Relaxed structures: Cs3K3H4F2

In Cs3K3H4F2, every Cs atom was replaced by Rb or Tl. Each began in the structure of Cs3K3H4F2, and the atoms and the lattice relaxed within its symmetry.

Cs3K3H4F2 (C2), relaxed in r2SCAN:
{"group": "C2", "cell": {"a": 7.277, "b": 12.631, "c": 7.237, "beta": 110.84}, "sites": [["Cs", "2a", 0, 0.3414, 0], ["Cs", "2a", 0, 0.6629, 0], ["Cs", "2b", 0, 0.8409, 0.5], ["F", "4c", 0.2334, 0.0087, 0.7497], ["H", "4c", 0.2354, 0.1468, 0.266], ["H", "4c", 0.2388, 0.3454, 0.7414], ["K", "2a", 0, 0.0023, 0], ["K", "2b", 0, 0.1511, 0.5], ["K", "2b", 0, 0.4994, 0.5]]}

K3Rb3H4F2 (C2), relaxed in PBEsol:
{"group": "C2", "cell": {"a": 6.918, "b": 12.03, "c": 6.915, "beta": 109.71}, "sites": [["F", "4c", 0.2444, 0.0038, 0.7473], ["H", "4c", 0.2432, 0.158, 0.2562], ["H", "4c", 0.2456, 0.3381, 0.7471], ["K", "2a", 0, 0.0012, 0], ["K", "2b", 0, 0.1566, 0.5], ["K", "2b", 0, 0.4999, 0.5], ["Rb", "2a", 0, 0.3414, 0], ["Rb", "2a", 0, 0.66, 0], ["Rb", "2b", 0, 0.8411, 0.5]]}

K3Rb3H4F2 (C2), relaxed in r2SCAN+D3(BJ)-ATM+SOC:
{"group": "C2", "cell": {"a": 6.921, "b": 12.049, "c": 6.917, "beta": 109.65}, "sites": [["F", "4c", 0.2439, 0.0042, 0.7466], ["H", "4c", 0.2426, 0.1576, 0.2564], ["H", "4c", 0.2452, 0.3381, 0.7467], ["K", "2a", 0, 0.0009, 0], ["K", "2b", 0, 0.1565, 0.5], ["K", "2b", 0, 0.4999, 0.5], ["Rb", "2a", 0, 0.3419, 0], ["Rb", "2a", 0, 0.6601, 0], ["Rb", "2b", 0, 0.841, 0.5]]}

K3Tl3H4F2 (C2), unstable to distortion according to a learned potential, relaxed in PBEsol:
{"group": "C2", "cell": {"a": 6.511, "b": 11.81, "c": 6.53, "beta": 96.9}, "sites": [["F", "4c", 0.1715, 0.9878, 0.6564], ["H", "4c", 0.1752, 0.2176, 0.1725], ["H", "4c", 0.1943, 0.7994, 0.1789], ["K", "2a", 0, 0.9984, 0], ["K", "2b", 0, 0.1629, 0.5], ["K", "2b", 0, 0.4952, 0.5], ["Tl", "2a", 0, 0.3422, 0], ["Tl", "2a", 0, 0.6724, 0], ["Tl", "2b", 0, 0.8195, 0.5]]}

K3Tl3H4F2 (C2), unstable to distortion according to a learned potential, relaxed in r2SCAN+D3(BJ)-ATM+SOC:
{"group": "C2", "cell": {"a": 6.542, "b": 11.792, "c": 6.541, "beta": 97.28}, "sites": [["F", "4c", 0.1696, 0.986, 0.6531], ["H", "4c", 0.1647, 0.2151, 0.1698], ["H", "4c", 0.19, 0.8015, 0.1781], ["K", "2a", 0, 0.9999, 0], ["K", "2b", 0, 0.1643, 0.5], ["K", "2b", 0, 0.4963, 0.5], ["Tl", "2a", 0, 0.3405, 0], ["Tl", "2a", 0, 0.675, 0], ["Tl", "2b", 0, 0.8189, 0.5]]}

K3Tl3H4F2 (C2), held on the lattice of Cs3K3H4F2, relaxed in r2SCAN:
{"group": "C2", "cell": {"a": 7.276, "b": 12.631, "c": 7.236, "beta": 110.84}, "sites": [["F", "4c", 0.1405, 0.9991, 0.3909], ["H", "4c", 0.1878, 0.2023, 0.1708], ["H", "4c", 0.1947, 0.7803, 0.1665], ["K", "2a", 0, 0.9927, 0], ["K", "2b", 0, 0.1636, 0.5], ["K", "2b", 0, 0.5431, 0.5], ["Tl", "2a", 0, 0.317, 0], ["Tl", "2a", 0, 0.6692, 0], ["Tl", "2b", 0, 0.8507, 0.5]]}

K3Tl3H4F2 (C2), held on the lattice of Cs3K3H4F2, relaxed in PBEsol:
{"group": "C2", "cell": {"a": 7.201, "b": 12.454, "c": 7.17, "beta": 110.86}, "sites": [["F", "4c", 0.1403, 0.0001, 0.3879], ["H", "4c", 0.202, 0.7784, 0.1686], ["H", "4c", 0.2068, 0.2047, 0.1654], ["K", "2a", 0, 0.9905, 0], ["K", "2b", 0, 0.1644, 0.5], ["K", "2b", 0, 0.5443, 0.5], ["Tl", "2a", 0, 0.3188, 0], ["Tl", "2a", 0, 0.6668, 0], ["Tl", "2b", 0, 0.8488, 0.5]]}

K3Tl3H4F2 (C2), held on the lattice of Cs3K3H4F2, relaxed in r2SCAN+D3(BJ)-ATM+SOC:
{"group": "C2", "cell": {"a": 7.221, "b": 12.539, "c": 7.181, "beta": 110.74}, "sites": [["F", "4c", 0.1391, 0.998, 0.3903], ["H", "4c", 0.1823, 0.2039, 0.171], ["H", "4c", 0.1938, 0.7804, 0.163], ["K", "2a", 0, 0.9924, 0], ["K", "2b", 0, 0.1649, 0.5], ["K", "2b", 0, 0.5414, 0.5], ["Tl", "2a", 0, 0.3173, 0], ["Tl", "2a", 0, 0.6705, 0], ["Tl", "2b", 0, 0.8491, 0.5]]}

K3Tl3H4F2 (C2), held on the lattice of Cs3K3H4F2, relaxed in HSE06:
{"group": "C2", "cell": {"a": 7.322, "b": 12.69, "c": 7.291, "beta": 110.81}, "sites": [["F", "4c", 0.1419, 0.9996, 0.3906], ["H", "4c", 0.1882, 0.2036, 0.1696], ["H", "4c", 0.1934, 0.7789, 0.1671], ["K", "2a", 0, 0.9938, 0], ["K", "2b", 0, 0.1625, 0.5], ["K", "2b", 0, 0.5418, 0.5], ["Tl", "2a", 0, 0.3171, 0], ["Tl", "2a", 0, 0.6688, 0], ["Tl", "2b", 0, 0.8517, 0.5]]}
